Relaxed structures: Sr8N4O

Films of Sr8N4O with (001) faces were cut to different thicknesses. Each has the bulk's composition, and bare surfaces. Indices refer to the conventional cell of the ordered crystal (F-43m). The in-plane lattice was held at the bulk's, and all atoms relaxed.

Sr8N4O (F-43m), relaxed in PBEsol (our DFT code):
{"group": "F-43m", "cell": {"a": 10.833}, "sites": [["N", "16e", 0.1227, 0.1227, 0.3773], ["O", "4a", 0, 0, 0], ["Sr", "16e", 0.111, 0.111, 0.611], ["Sr", "16e", 0.1335, 0.1335, 0.1335]]}

Sr8N4O (F-43m), relaxed in vdW-DF-cx (SIESTA):
{"group": "F-43m", "cell": {"a": 10.851}, "sites": [["N", "16e", 0.1228, 0.1228, 0.3772], ["O", "4a", 0, 0, 0], ["Sr", "16e", 0.1119, 0.1119, 0.6119], ["Sr", "16e", 0.1337, 0.1337, 0.1337]]}

The (001) surface of Sr8N4O (F-43m), 5.4 Å film, relaxed in r2SCAN (our DFT code):
13
Lattice="7.7402 0 0 0 7.7402 0 0 0 15.8919" pbc="T T F"
Sr 0 1.608 6.593
Sr 3.87 1.712 6.632
Sr 3.87 6.028 6.632
Sr 0 6.132 6.593
N 1.996 0 6.886
N 5.744 0 6.886
O 3.87 3.87 7.946
N 0 1.996 9.006
N 0 5.744 9.006
Sr 1.608 0 9.298
Sr 6.132 0 9.298
Sr 1.712 3.87 9.26
Sr 6.028 3.87 9.26

The (001) surface of Sr8N4O (F-43m), 5.4 Å film, relaxed in PBEsol (our DFT code):
13
Lattice="7.6598 0 0 0 7.6598 0 0 0 15.8919" pbc="T T F"
Sr 0 1.6 6.604
Sr 3.83 1.698 6.646
Sr 3.83 5.962 6.646
Sr 0 6.059 6.604
N 1.971 0 6.899
N 5.689 0 6.899
O 3.83 3.83 7.946
N 0 1.971 8.993
N 0 5.689 8.993
Sr 1.698 3.83 9.246
Sr 5.962 3.83 9.246
Sr 1.6 0 9.288
Sr 6.059 0 9.288

The (001) surface of Sr8N4O (F-43m), 5.4 Å film, relaxed in vdW-DF-cx (SIESTA):
13
Lattice="7.6725 0 0 0 7.6725 0 0 0 15.8919" pbc="T T F"
Sr 0 1.64 6.614
Sr 0 6.033 6.614
Sr 3.836 1.702 6.655
Sr 3.836 5.97 6.655
N 1.959 0 6.845
N 5.713 0 6.845
O 3.836 3.836 7.946
N 0 1.959 9.047
N 0 5.713 9.047
Sr 1.702 3.836 9.237
Sr 5.97 3.836 9.237
Sr 1.64 0 9.278
Sr 6.033 0 9.278

The (001) surface of Sr8N4O (F-43m), 10.8 Å film, relaxed in r2SCAN (our DFT code):
26
Lattice="7.7402 0 0 0 7.7402 0 0 0 21.3082" pbc="T T F"
Sr 0 1.633 6.65
Sr 3.87 1.735 6.562
Sr 3.87 6.005 6.562
Sr 0 6.107 6.65
N 1.978 0 6.824
N 5.762 0 6.824
O 3.87 3.87 7.912
Sr 1.681 0 9.227
Sr 6.059 0 9.227
N 0 1.932 9.247
N 0 5.808 9.247
Sr 1.763 3.87 9.35
Sr 5.978 3.87 9.35
Sr 0 2.108 11.959
Sr 0 5.633 11.959
Sr 3.87 2.189 12.081
N 1.938 3.87 12.061
N 5.802 3.87 12.061
Sr 3.87 5.551 12.081
O 0 0 13.397
N 3.87 1.892 14.484
N 3.87 5.848 14.484
Sr 2.135 0 14.746
Sr 5.606 0 14.746
Sr 2.237 3.87 14.658
Sr 5.503 3.87 14.658

The (001) surface of Sr8N4O (F-43m), 10.8 Å film, relaxed in PBEsol (our DFT code):
26
Lattice="7.6598 0 0 0 7.6598 0 0 0 21.3082" pbc="T T F"
Sr 3.83 1.721 6.608
Sr 3.83 5.939 6.608
Sr 0 1.625 6.695
Sr 0 6.035 6.695
N 1.953 0 6.872
N 5.707 0 6.872
O 3.83 3.83 7.929
Sr 1.674 0 9.254
Sr 5.986 0 9.254
N 0 1.908 9.258
N 0 5.752 9.258
Sr 1.75 3.83 9.358
Sr 5.91 3.83 9.358
Sr 0 2.08 11.95
Sr 0 5.58 11.95
Sr 3.83 2.156 12.054
N 1.922 3.83 12.05
N 5.738 3.83 12.05
Sr 3.83 5.504 12.054
O 0 0 13.379
N 3.83 1.877 14.436
N 3.83 5.783 14.436
Sr 2.205 3.83 14.614
Sr 5.455 3.83 14.614
Sr 2.109 0 14.7
Sr 5.551 0 14.7

The (001) surface of Sr8N4O (F-43m), 10.8 Å film, relaxed in vdW-DF-cx (SIESTA):
26
Lattice="7.6725 0 0 0 7.6725 0 0 0 21.3082" pbc="T T F"
Sr 3.836 1.726 6.622
Sr 3.836 5.947 6.622
Sr 0 1.661 6.708
Sr 0 6.012 6.708
N 1.954 0 6.828
N 5.719 0 6.828
O 3.836 3.836 7.931
Sr 1.696 0 9.26
Sr 5.977 0 9.26
N 0 1.901 9.268
N 0 5.771 9.268
Sr 1.753 3.836 9.362
Sr 5.919 3.836 9.362
Sr 0 2.083 11.946
Sr 0 5.59 11.946
Sr 3.836 2.141 12.048
N 1.935 3.836 12.04
N 5.738 3.836 12.04
Sr 3.836 5.532 12.048
O 0 0 13.378
N 3.836 1.883 14.481
N 3.836 5.79 14.481
Sr 2.175 3.836 14.6
Sr 5.497 3.836 14.6
Sr 2.11 0 14.687
Sr 5.562 0 14.687

The (001) surface of Sr8N4O (F-43m), 16.2 Å film, relaxed in r2SCAN (our DFT code):
39
Lattice="7.7402 0 0 0 7.7402 0 0 0 26.7245" pbc="T T F"
Sr 3.87 1.735 6.526
Sr 3.87 6.005 6.526
Sr 0 1.633 6.636
Sr 0 6.107 6.636
N 1.979 0 6.799
N 5.762 0 6.799
O 3.87 3.87 7.866
Sr 1.691 0 9.206
Sr 6.049 0 9.206
N 0 1.931 9.236
N 0 5.809 9.236
Sr 1.778 3.87 9.329
Sr 5.962 3.87 9.329
Sr 0 2.089 11.909
Sr 0 5.651 11.909
N 1.966 3.87 12.025
N 5.775 3.87 12.025
Sr 3.87 2.17 12.153
Sr 3.87 5.57 12.153
O 0 0 13.362
Sr 2.17 3.87 14.572
Sr 5.57 3.87 14.572
N 3.87 1.966 14.699
N 3.87 5.775 14.699
Sr 2.089 0 14.815
Sr 5.651 0 14.815
Sr 3.87 1.778 17.395
Sr 3.87 5.962 17.395
N 1.931 0 17.488
N 5.809 0 17.488
Sr 0 1.691 17.518
Sr 0 6.049 17.518
O 3.87 3.87 18.858
N 0 1.979 19.925
N 0 5.762 19.925
Sr 1.633 0 20.089
Sr 6.107 0 20.089
Sr 1.735 3.87 20.199
Sr 6.005 3.87 20.199

The (001) surface of Sr8N4O (F-43m), 16.2 Å film, relaxed in PBEsol (our DFT code):
39
Lattice="7.6598 0 0 0 7.6598 0 0 0 26.7245" pbc="T T F"
Sr 3.83 1.72 6.605
Sr 3.83 5.94 6.605
Sr 0 1.625 6.712
Sr 0 6.035 6.712
N 1.953 0 6.879
N 5.706 0 6.879
O 3.83 3.83 7.918
Sr 1.684 0 9.264
Sr 5.976 0 9.264
N 0 1.906 9.281
N 0 5.754 9.281
Sr 1.765 3.83 9.369
Sr 5.895 3.83 9.369
Sr 0 2.063 11.93
Sr 0 5.597 11.93
N 1.951 3.83 12.044
N 5.709 3.83 12.044
Sr 3.83 2.138 12.158
Sr 3.83 5.522 12.158
O 0 0 13.362
Sr 2.138 3.83 14.566
Sr 5.522 3.83 14.566
N 3.83 1.951 14.681
N 3.83 5.709 14.681
Sr 2.063 0 14.794
Sr 5.597 0 14.794
N 1.906 0 17.443
N 5.754 0 17.443
Sr 3.83 1.765 17.356
Sr 3.83 5.895 17.356
Sr 0 1.684 17.46
Sr 0 5.976 17.46
O 3.83 3.83 18.807
N 0 1.953 19.846
N 0 5.706 19.846
Sr 1.625 0 20.013
Sr 6.035 0 20.013
Sr 1.72 3.83 20.12
Sr 5.94 3.83 20.12

The (001) surface of Sr8N4O (F-43m), 16.2 Å film, relaxed in vdW-DF-cx (SIESTA):
39
Lattice="7.6725 0 0 0 7.6725 0 0 0 26.7245" pbc="T T F"
Sr 3.836 1.725 6.616
Sr 3.836 5.948 6.616
Sr 0 1.661 6.722
Sr 0 6.012 6.722
N 1.955 0 6.833
N 5.717 0 6.833
O 3.836 3.836 7.918
Sr 1.704 0 9.27
Sr 5.968 0 9.27
N 0 1.898 9.286
N 0 5.775 9.286
Sr 1.766 3.836 9.371
Sr 5.907 3.836 9.371
Sr 0 2.067 11.932
Sr 0 5.605 11.932
N 1.952 3.836 12.036
N 5.72 3.836 12.036
Sr 3.836 2.126 12.147
Sr 3.836 5.547 12.147
O 0 0 13.362
Sr 2.126 3.836 14.578
Sr 5.547 3.836 14.578
N 3.836 1.952 14.688
N 3.836 5.72 14.688
Sr 2.067 0 14.793
Sr 5.605 0 14.793
N 1.898 0 17.438
N 5.775 0 17.438
Sr 3.836 1.766 17.353
Sr 3.836 5.907 17.353
Sr 0 1.704 17.455
Sr 0 5.968 17.455
O 3.836 3.836 18.806
N 0 1.955 19.891
N 0 5.717 19.891
Sr 1.661 0 20.002
Sr 6.012 0 20.002
Sr 1.725 3.836 20.109
Sr 5.948 3.836 20.109
